Relaxed structures: Ti3N2O3

Biaxial strain was applied to Ti3N2O3 in the (010) plane. Positive strain is tensile. Indices refer to the conventional cell of the ordered crystal (Cm). The atoms and the rest of the lattice relaxed, so that the only stress is the imposed one.

Ti3N2O3 (Cm), -1% biaxial strain in the (010) plane, relaxed in r2SCAN (VASP):
{"group": "Cm", "cell": {"a": 9.608, "b": 3.861, "c": 9.746, "beta": 90.51}, "sites": [["N", "2a", 0.1916, 0.5, 0.9276], ["N", "2a", 0.2391, 0, 0.7453], ["N", "2a", 0.3073, 0, 0.4285], ["N", "2a", 0.313, 0, 0.0786], ["O", "2a", 0.0425, 0, 0.3774], ["O", "2a", 0.0475, 0, 0.1185], ["O", "2a", 0.1827, 0.5, 0.5698], ["O", "2a", 0.2525, 0.5, 0.2512], ["O", "2a", 0.4522, 0.5, 0.6158], ["O", "2a", 0.4543, 0.5, 0.881], ["Ti", "2a", 0.1464, 0, 0.5653], ["Ti", "2a", 0.1479, 0, 0.9395], ["Ti", "2a", 0.2014, 0, 0.2485], ["Ti", "2a", 0.2992, 0.5, 0.7568], ["Ti", "2a", 0.3584, 0.5, 0.0571], ["Ti", "2a", 0.3638, 0.5, 0.4392]]}

Ti3N2O3 (Cm), -1% biaxial strain in the (010) plane, relaxed in PBE (VASP):
{"group": "Cm", "cell": {"a": 9.665, "b": 3.875, "c": 9.81, "beta": 90.56}, "sites": [["N", "2a", 0.1918, 0.5, 0.9272], ["N", "2a", 0.2387, 0, 0.7455], ["N", "2a", 0.3066, 0, 0.4285], ["N", "2a", 0.3125, 0, 0.0782], ["O", "2a", 0.0419, 0, 0.3765], ["O", "2a", 0.0474, 0, 0.1182], ["O", "2a", 0.1822, 0.5, 0.5705], ["O", "2a", 0.2528, 0.5, 0.2508], ["O", "2a", 0.4525, 0.5, 0.6158], ["O", "2a", 0.4544, 0.5, 0.8808], ["Ti", "2a", 0.1469, 0, 0.5658], ["Ti", "2a", 0.1484, 0, 0.9401], ["Ti", "2a", 0.2019, 0, 0.2486], ["Ti", "2a", 0.2986, 0.5, 0.7574], ["Ti", "2a", 0.3586, 0.5, 0.0564], ["Ti", "2a", 0.3648, 0.5, 0.4397]]}

Ti3N2O3 (Cm), -0.5% biaxial strain in the (010) plane, relaxed in r2SCAN (VASP):
{"group": "Cm", "cell": {"a": 9.657, "b": 3.846, "c": 9.795, "beta": 90.51}, "sites": [["N", "2a", 0.193, 0.5, 0.9272], ["N", "2a", 0.2384, 0, 0.7451], ["N", "2a", 0.3061, 0, 0.4282], ["N", "2a", 0.3118, 0, 0.079], ["O", "2a", 0.0423, 0, 0.3776], ["O", "2a", 0.0475, 0, 0.1181], ["O", "2a", 0.1836, 0.5, 0.57], ["O", "2a", 0.253, 0.5, 0.2512], ["O", "2a", 0.4523, 0.5, 0.6154], ["O", "2a", 0.4545, 0.5, 0.8813], ["Ti", "2a", 0.1461, 0, 0.5653], ["Ti", "2a", 0.1477, 0, 0.9398], ["Ti", "2a", 0.2006, 0, 0.2486], ["Ti", "2a", 0.3001, 0.5, 0.757], ["Ti", "2a", 0.3588, 0.5, 0.0569], ["Ti", "2a", 0.3642, 0.5, 0.4393]]}

Ti3N2O3 (Cm), -0.5% biaxial strain in the (010) plane, relaxed in PBE (VASP):
{"group": "Cm", "cell": {"a": 9.713, "b": 3.86, "c": 9.86, "beta": 90.56}, "sites": [["N", "2a", 0.1931, 0.5, 0.9269], ["N", "2a", 0.238, 0, 0.7453], ["N", "2a", 0.3054, 0, 0.4282], ["N", "2a", 0.3113, 0, 0.0786], ["O", "2a", 0.0417, 0, 0.3766], ["O", "2a", 0.0473, 0, 0.1178], ["O", "2a", 0.1832, 0.5, 0.5707], ["O", "2a", 0.2531, 0.5, 0.2508], ["O", "2a", 0.4526, 0.5, 0.6153], ["O", "2a", 0.4546, 0.5, 0.881], ["Ti", "2a", 0.1466, 0, 0.566], ["Ti", "2a", 0.1481, 0, 0.9405], ["Ti", "2a", 0.2011, 0, 0.2488], ["Ti", "2a", 0.2995, 0.5, 0.7575], ["Ti", "2a", 0.359, 0.5, 0.0561], ["Ti", "2a", 0.3653, 0.5, 0.4398]]}

Ti3N2O3 (Cm), +0.5% biaxial strain in the (010) plane, relaxed in r2SCAN (VASP):
{"group": "Cm", "cell": {"a": 9.754, "b": 3.815, "c": 9.894, "beta": 90.51}, "sites": [["N", "2a", 0.1956, 0.5, 0.9266], ["N", "2a", 0.2372, 0, 0.7445], ["N", "2a", 0.3039, 0, 0.4278], ["N", "2a", 0.3097, 0, 0.0798], ["O", "2a", 0.0418, 0, 0.3778], ["O", "2a", 0.0474, 0, 0.1172], ["O", "2a", 0.1854, 0.5, 0.5704], ["O", "2a", 0.2536, 0.5, 0.2514], ["O", "2a", 0.4526, 0.5, 0.6146], ["O", "2a", 0.4549, 0.5, 0.8818], ["Ti", "2a", 0.1454, 0, 0.5655], ["Ti", "2a", 0.1472, 0, 0.9406], ["Ti", "2a", 0.1989, 0, 0.249], ["Ti", "2a", 0.3017, 0.5, 0.7572], ["Ti", "2a", 0.3597, 0.5, 0.0562], ["Ti", "2a", 0.3651, 0.5, 0.4396]]}

Ti3N2O3 (Cm), +0.5% biaxial strain in the (010) plane, relaxed in PBE (VASP):
{"group": "Cm", "cell": {"a": 9.811, "b": 3.829, "c": 9.959, "beta": 90.56}, "sites": [["N", "2a", 0.1956, 0.5, 0.9262], ["N", "2a", 0.2368, 0, 0.7446], ["N", "2a", 0.3034, 0, 0.4277], ["N", "2a", 0.309, 0, 0.0794], ["O", "2a", 0.0412, 0, 0.3766], ["O", "2a", 0.0471, 0, 0.1168], ["O", "2a", 0.1851, 0.5, 0.571], ["O", "2a", 0.2537, 0.5, 0.251], ["O", "2a", 0.453, 0.5, 0.6144], ["O", "2a", 0.4549, 0.5, 0.8815], ["Ti", "2a", 0.1459, 0, 0.5664], ["Ti", "2a", 0.1475, 0, 0.9416], ["Ti", "2a", 0.1994, 0, 0.2495], ["Ti", "2a", 0.3011, 0.5, 0.7579], ["Ti", "2a", 0.3598, 0.5, 0.0554], ["Ti", "2a", 0.3663, 0.5, 0.44]]}

Ti3N2O3 (Cm), +1% biaxial strain in the (010) plane, relaxed in r2SCAN (VASP):
{"group": "Cm", "cell": {"a": 9.802, "b": 3.8, "c": 9.943, "beta": 90.51}, "sites": [["N", "2a", 0.1969, 0.5, 0.9263], ["N", "2a", 0.2366, 0, 0.7442], ["N", "2a", 0.3028, 0, 0.4275], ["N", "2a", 0.3086, 0, 0.0803], ["O", "2a", 0.0416, 0, 0.3779], ["O", "2a", 0.0474, 0, 0.1168], ["O", "2a", 0.1862, 0.5, 0.5706], ["O", "2a", 0.2539, 0.5, 0.2515], ["O", "2a", 0.4527, 0.5, 0.6142], ["O", "2a", 0.4551, 0.5, 0.8821], ["Ti", "2a", 0.145, 0, 0.5656], ["Ti", "2a", 0.1469, 0, 0.9411], ["Ti", "2a", 0.1981, 0, 0.2492], ["Ti", "2a", 0.3025, 0.5, 0.7573], ["Ti", "2a", 0.3601, 0.5, 0.0558], ["Ti", "2a", 0.3655, 0.5, 0.4397]]}

Ti3N2O3 (Cm), +1% biaxial strain in the (010) plane, relaxed in PBE (VASP):
{"group": "Cm", "cell": {"a": 9.86, "b": 3.813, "c": 10.008, "beta": 90.56}, "sites": [["N", "2a", 0.1968, 0.5, 0.9259], ["N", "2a", 0.2364, 0, 0.7442], ["N", "2a", 0.3024, 0, 0.4274], ["N", "2a", 0.3079, 0, 0.0798], ["O", "2a", 0.041, 0, 0.3765], ["O", "2a", 0.047, 0, 0.1162], ["O", "2a", 0.186, 0.5, 0.5711], ["O", "2a", 0.2538, 0.5, 0.2511], ["O", "2a", 0.4533, 0.5, 0.6139], ["O", "2a", 0.455, 0.5, 0.8818], ["Ti", "2a", 0.1456, 0, 0.5667], ["Ti", "2a", 0.1472, 0, 0.9424], ["Ti", "2a", 0.1986, 0, 0.2499], ["Ti", "2a", 0.3019, 0.5, 0.7581], ["Ti", "2a", 0.3602, 0.5, 0.0549], ["Ti", "2a", 0.3668, 0.5, 0.4401]]}

Ti3N2O3 (Cm), +1% biaxial strain in the (010) plane, other dimensions held, relaxed in r2SCAN (VASP):
{"group": "Cm", "cell": {"a": 9.802, "b": 3.831, "c": 9.943, "beta": 90.51}, "sites": [["N", "2a", 0.1962, 0.5, 0.9263], ["N", "2a", 0.2372, 0, 0.7444], ["N", "2a", 0.3033, 0, 0.4275], ["N", "2a", 0.3087, 0, 0.0799], ["O", "2a", 0.0416, 0, 0.3778], ["O", "2a", 0.0473, 0, 0.1166], ["O", "2a", 0.1862, 0.5, 0.5708], ["O", "2a", 0.2535, 0.5, 0.2513], ["O", "2a", 0.4528, 0.5, 0.614], ["O", "2a", 0.4547, 0.5, 0.8822], ["Ti", "2a", 0.1458, 0, 0.5657], ["Ti", "2a", 0.1472, 0, 0.941], ["Ti", "2a", 0.1985, 0, 0.2492], ["Ti", "2a", 0.302, 0.5, 0.7575], ["Ti", "2a", 0.3595, 0.5, 0.056], ["Ti", "2a", 0.3654, 0.5, 0.4398]]}

Ti3N2O3 (Cm), +1% biaxial strain in the (010) plane, other dimensions held, relaxed in PBE (VASP):
{"group": "Cm", "cell": {"a": 9.86, "b": 3.845, "c": 10.008, "beta": 90.56}, "sites": [["N", "2a", 0.1962, 0.5, 0.9259], ["N", "2a", 0.2369, 0, 0.7445], ["N", "2a", 0.3028, 0, 0.4273], ["N", "2a", 0.308, 0, 0.0794], ["O", "2a", 0.041, 0, 0.3763], ["O", "2a", 0.0469, 0, 0.116], ["O", "2a", 0.186, 0.5, 0.5713], ["O", "2a", 0.2534, 0.5, 0.2508], ["O", "2a", 0.4535, 0.5, 0.6136], ["O", "2a", 0.4546, 0.5, 0.8819], ["Ti", "2a", 0.1465, 0, 0.567], ["Ti", "2a", 0.1475, 0, 0.9424], ["Ti", "2a", 0.1991, 0, 0.25], ["Ti", "2a", 0.3013, 0.5, 0.7583], ["Ti", "2a", 0.3596, 0.5, 0.0551], ["Ti", "2a", 0.3668, 0.5, 0.4402]]}
